Relaxed structures: La2ScRuO6

Hydrostatic pressure was applied to La2ScRuO6. The atoms and the lattice relaxed at each pressure.

La2ScRuO6 (P4/mmm), at 1.5 GPa, spin-polarized, relaxed in PBEsol (VASP):
{"group": "P4/mmm", "cell": {"a": 3.956, "c": 7.943}, "sites": [["La", "2h", 0.5, 0.5, 0.253], ["O", "2e", 0, 0.5, 0.5], ["O", "2f", 0, 0.5, 0], ["O", "2g", 0, 0, 0.2533], ["Ru", "1b", 0, 0, 0.5], ["Sc", "1a", 0, 0, 0]]}

La2ScRuO6 (P4/mmm), at 3 GPa, spin-polarized, relaxed in PBEsol (VASP):
{"group": "P4/mmm", "cell": {"a": 3.947, "c": 7.923}, "sites": [["La", "2h", 0.5, 0.5, 0.2529], ["O", "2e", 0, 0.5, 0.5], ["O", "2f", 0, 0.5, 0], ["O", "2g", 0, 0, 0.2532], ["Ru", "1b", 0, 0, 0.5], ["Sc", "1a", 0, 0, 0]]}

La2ScRuO6 (P4/mmm), at 6 GPa, spin-polarized, relaxed in PBEsol (VASP):
{"group": "P4/mmm", "cell": {"a": 3.928, "c": 7.884}, "sites": [["La", "2h", 0.5, 0.5, 0.2527], ["O", "2e", 0, 0.5, 0.5], ["O", "2f", 0, 0.5, 0], ["O", "2g", 0, 0, 0.253], ["Ru", "1b", 0, 0, 0.5], ["Sc", "1a", 0, 0, 0]]}
